Crystal record: SrAg3AlGa (P63/mmc)

This crystal was built from SrAg3Ga2 (P6/mmm) by replacing 50% of the Ga by Al in an ordered pattern.

How was it computed?
Our DFT code relaxed the cell in r2SCAN, with our DFT code's soft PAW datasets, plane waves to 500 eV, Gaussian smearing of 0.1 eV. A copy was also relaxed with the hybrid HSE06 (our DFT code) and PBEsol (our DFT code).

Computing times, on virtual CPUs of a shared AMD EPYC server
Method | k-points | One run
r2SCAN (our DFT code) | 7×7×4 | 62 s on 1 CPU
r2SCAN (VASP) | 7×7×4 | not given
PBEsol (our DFT code) | 7×7×4 | 36 s on 1 CPU
SCAN+rVV10 (VASP) | 7×7×4 | not given
r2SCAN+SOC (our DFT code) | 7×7×4 | 66 s on 2 CPUs
HSE06 (our DFT code) | 7×7×4 | 53 s on 12 CPUs
One run is the wall time to compute the 12-atom cell from scratch, at fixed geometry with those k-points, plus any analysis of its bands, orbitals and charges, which differs between methods.

HSE06 tends to make a metal's bands too wide and its moments too large, so a GGA is often nearer to measurement. The density of states is a broadened average over interpolated bands, and can be 20% or more from the value at the Fermi level itself. The k-mesh alone can make changes of about 3% in the density of states, so its trend here is hardly resolved.

What does the calculation predict?
Method | Formation energy (eV/atom) | Volume per atom (Å³) | Bulk modulus (GPa) | Density of states within 0.4 eV of E_F (states/eV per atom)
r2SCAN | −0.232 | 20.71 | n/a | 0.41
HSE06 | −0.230 | 21.11 | 62 | 0.37
PBEsol | −0.263 | 20.14 | 74 | 0.43

It has no band gap in r2SCAN. It has none in HSE06 either. With 9×9×5 k-points in place of 7×7×4, r2SCAN gives a density of states within 0.4 eV of E_F of 0.45 states/eV per atom.

What is known of its stability?
At 0 K, r2SCAN finds no imaginary vibration at the zone centre. Its r2SCAN energy of mixing from SrAg3Ga2 and SrAg3Al2 in the P6/mmm structure is +5 meV/atom.

Where are the atoms?
The crystal is hexagonal (P63/mmc). Its primitive cell in fractional coordinates:
a, b, c = 5.786, 5.786, 8.572 Å; α, β, γ = 90°, 90°, 120°
Al 0.3333 0.6667 0
Al 0.6667 0.3333 0.5
Ga 0.3333 0.6667 0.5
Ga 0.6667 0.3333 0
Sr 0 0 0
Sr 0 0 0.5
Ag 0.5 0 0.25
Ag 0.5 0 0.75
Ag 0.5 0.5 0.25
Ag 0.5 0.5 0.75
Ag 0 0.5 0.25
Ag 0 0.5 0.75